Relaxed structures: VS2

In VS2, every S atom was replaced by Se or Te. Each began in the structure of VS2, and the atoms and the lattice relaxed within its symmetry.

VS2 (P63/mmc), spin-polarized, relaxed in BEEF-vdW (VASP):
{"group": "P6_3/mmc", "cell": {"a": 3.195, "c": 12.912}, "sites": [["S", "4f", "1/3", "2/3", 0.6348], ["V", "2c", "1/3", "2/3", 0.25]]}

VS2 (P63/mmc), spin-polarized, relaxed in HSE06+D3(BJ) (our DFT code):
{"group": "P6_3/mmc", "cell": {"a": 3.11, "c": 11.692}, "sites": [["S", "4f", "1/3", "2/3", 0.6241], ["V", "2c", "1/3", "2/3", 0.25]]}

VSe2 (P63/mmc), spin-polarized, relaxed in BEEF-vdW (VASP):
{"group": "P6_3/mmc", "cell": {"a": 3.363, "c": 13.724}, "sites": [["Se", "4f", "1/3", "2/3", 0.6333], ["V", "2c", "1/3", "2/3", 0.25]]}

VSe2 (P63/mmc), spin-polarized, relaxed in HSE06+D3(BJ) (our DFT code):
{"group": "P6_3/mmc", "cell": {"a": 3.258, "c": 12.286}, "sites": [["Se", "4f", "1/3", "2/3", 0.6217], ["V", "2c", "1/3", "2/3", 0.25]]}

VTe2 (P63/mmc), spin-polarized, relaxed in LDA (GPAW) (doubtful):
{"group": "P6_3/mmc", "cell": {"a": 3.495, "c": 13.076}, "sites": [["Te", "4f", "1/3", "2/3", 0.6194], ["V", "2c", "1/3", "2/3", 0.25]]}

VTe2 (P63/mmc), spin-polarized, relaxed in BEEF-vdW (VASP):
{"group": "P6_3/mmc", "cell": {"a": 3.632, "c": 14.375}, "sites": [["Te", "4f", "1/3", "2/3", 0.6281], ["V", "2c", "1/3", "2/3", 0.25]]}

VTe2 (P63/mmc), spin-polarized, relaxed in r2SCAN+rVV10 (VASP):
{"group": "P6_3/mmc", "cell": {"a": 3.614, "c": 13.985}, "sites": [["Te", "4f", "1/3", "2/3", 0.626], ["V", "2c", "1/3", "2/3", 0.25]]}

VSe2 (P63/mmc), held on the lattice of VS2, spin-polarized, relaxed in r2SCAN+D3(BJ) (our DFT code):
{"group": "P6_3/mmc", "cell": {"a": 3.168, "c": 12.054}, "sites": [["Se", "4f", "1/3", "2/3", 0.6173], ["V", "2c", "1/3", "2/3", 0.25]]}

VSe2 (P63/mmc), held on the lattice of VS2, spin-polarized, relaxed in rVV10 (our DFT code):
{"group": "P6_3/mmc", "cell": {"a": 3.21, "c": 12.055}, "sites": [["Se", "4f", "1/3", "2/3", 0.6156], ["V", "2c", "1/3", "2/3", 0.25]]}

VSe2 (P63/mmc), held on the lattice of VS2, spin-polarized, relaxed in LDA (GPAW) (doubtful):
{"group": "P6_3/mmc", "cell": {"a": 3.095, "c": 11.439}, "sites": [["Se", "4f", "1/3", "2/3", 0.6114], ["V", "2c", "1/3", "2/3", 0.25]]}

VSe2 (P63/mmc), held on the lattice of VS2, spin-polarized, relaxed in BEEF-vdW (VASP):
{"group": "P6_3/mmc", "cell": {"a": 3.195, "c": 12.91}, "sites": [["Se", "4f", "1/3", "2/3", 0.6231], ["V", "2c", "1/3", "2/3", 0.25]]}

VSe2 (P63/mmc), held on the lattice of VS2, spin-polarized, relaxed in r2SCAN+rVV10 (VASP):
{"group": "P6_3/mmc", "cell": {"a": 3.175, "c": 12.177}, "sites": [["Se", "4f", "1/3", "2/3", 0.6181], ["V", "2c", "1/3", "2/3", 0.25]]}

VSe2 (P63/mmc), held on the lattice of VS2, spin-polarized, relaxed in HSE06+D3(BJ) (our DFT code):
{"group": "P6_3/mmc", "cell": {"a": 3.11, "c": 11.689}, "sites": [["Se", "4f", "1/3", "2/3", 0.6139], ["V", "2c", "1/3", "2/3", 0.25]]}
